Computed properties of VSn2S4Se2 (Cm)

The starting structure is that of SnS2 (P-3m1), with 1/3 of the S replaced by Se and 1/3 of the Sn replaced by V in one ordered arrangement.

rVV10: plane-wave DFT (our DFT code), gave the structure
r2SCAN+D3(BJ): meta-GGA DFT (our DFT code), relaxed for itself
LDA: plane-wave DFT (GPAW), at the rVV10 geometry

Computing times, on virtual CPUs of a shared AMD EPYC server
Method | k-points | One run
rVV10 (our DFT code) | 9×9×4 | 2.1 min on 2 CPUs
LDA (GPAW) | 9×9×4 | not given
r2SCAN+D3(BJ) (our DFT code) | 9×9×4 | 1.8 min on 2 CPUs
HSE06+D3(BJ) (our DFT code) | 5×5×2 | 2.6 min on 2 CPUs
One run is the wall time to compute the 9-atom cell from scratch, at fixed geometry with those k-points, plus any analysis of its bands, orbitals and charges, which differs between methods.

The formation energy's elemental references include the S8 molecule. The density of states is a broadened average over interpolated bands, and can be 20% or more from the value at the Fermi level itself. The spins were started parallel. The geometry comes from the rVV10 functional, which tends to make lattice constants too large, by up to about 3%.

Property | rVV10 | r2SCAN+D3(BJ) | LDA
Formation energy (eV/atom) | −0.509 | −0.627 | n/a
Spin moment per atom (μB) | 0.10 | 0.11 | 0.07
Volume per atom (Å³) | 23.62 | 22.90 | n/a
Density of states within 0.4 eV of E_F (states/eV per atom) | 0.42 | 0.27 | 0.47

It has no band gap in rVV10. Local-orbital LDA in the program CP2K has no result, as it didn't converge within the allowed steps.

At 0 K, rVV10 finds it unstable, with imaginary vibration at the zone centre (down to 75i cm⁻¹).

The crystal is monoclinic (Cm). Its primitive cell in JSON:
{"lattice_angstrom": [[0.0, -3.6747, 0.0], [-6.8193, 1.8374, -0.2569], [2.2721, 0.0, -8.397]], "species": ["S", "S", "S", "S", "V", "Se", "Se", "Sn", "Sn"], "fractional": [[0.3849, 0.7698, 0.9812], [0.9742, 0.9484, 0.7095], [0.6882, 0.3765, 0.6517], [0.6307, 0.2613, 0.0185], [0.0137, 0.0274, 0.975], [0.3106, 0.6211, 0.3586], [0.0118, 0.0236, 0.2847], [0.6606, 0.3212, 0.3377], [0.3253, 0.6507, 0.6832]]}